Crystal record: Ni3AgIn5 (I-4m2)

Ni3AgIn5 was modelled from Au3AgIn5 (I-4m2; itself made from AuIn2 by substitution) by replacing Au by Ni.

r2SCAN: meta-GGA DFT (VASP), gave the structure
PBEsol: plane-wave DFT (VASP), relaxed for itself
PET-OMat-S: machine-learned potential, relaxed for itself

Computing times, on virtual CPUs of a shared Intel Xeon server
Method | k-points | One run
r2SCAN (VASP) | 7×7×7 | 2.4 min on 12 CPUs
PBEsol (VASP) | 7×7×7 | 81 s on 4 CPUs
PET-OMat-S | n/a | under 1 s on 1 CPU
One run is the wall time to compute the 9-atom cell from scratch, at fixed geometry with those k-points, plus any analysis of its bands, orbitals and charges, which differs between methods.

The properties listed below are for a state with no moment on Ni. Optical values are for the mean permittivity over polarisations, from direct transitions, broadened by 0.1 eV or more, and lack excitons, local fields and phonons. They have a k-mesh of their own (10×10×10), which can leave them a few per cent off. Free electrons have Gaussian fillings of 0.2 eV here, and an assumed damping of 0.1 eV. In tests on known metals, the reflectance of orange or red light was typically 5 points off, but up to 30 in coloured ones such as copper and gold. In tests on known crystals, the index and extinction at 193 nm were typically 0.1 off, and at times 0.6. The density of states is a broadened average over interpolated bands, and can be 20% or more from the value at the Fermi level itself.

The crystal is tetragonal (I-4m2). Its primitive cell in POSCAR format:
Ni3AgIn5
1.0
0 -4.3305 0
-4.3305 0 0
2.1652 -2.1652 -9.1986
Ag In Ni
1 5 3
Direct
0.25 0.25 0.5
0.088 0.412 0.824
0.412 0.088 0.176
0.5818 0.9182 0.8365
0.75 0.75 0.5
0.9182 0.5818 0.1635
0.8334 0.1666 0.3331
0.1666 0.8334 0.6669
0.5 0.5 0

Property | r2SCAN | PBEsol | PET-OMat-S
Formation energy (eV/atom) | −0.090 | −0.070 | −0.054
Volume per atom (Å³) | 19.17 | 18.77 | 19.75
Reflectance at 589 nm (%) | 56.0 | 56.4 | n/a
Refractive index at 589 nm | 2.37 | 2.53 | n/a
Extinction coefficient at 193 nm | 1.89 | 1.87 | n/a
Bulk modulus (GPa) | n/a | n/a | 76
Density of states at E_F (states/eV per atom) | 0.49 | 0.50 | n/a

It has no band gap in r2SCAN, and the states at the Fermi level are mainly Ni d and In p.

At 0 K, PET-OMat-S finds no imaginary vibration in a supercell of 36 atoms.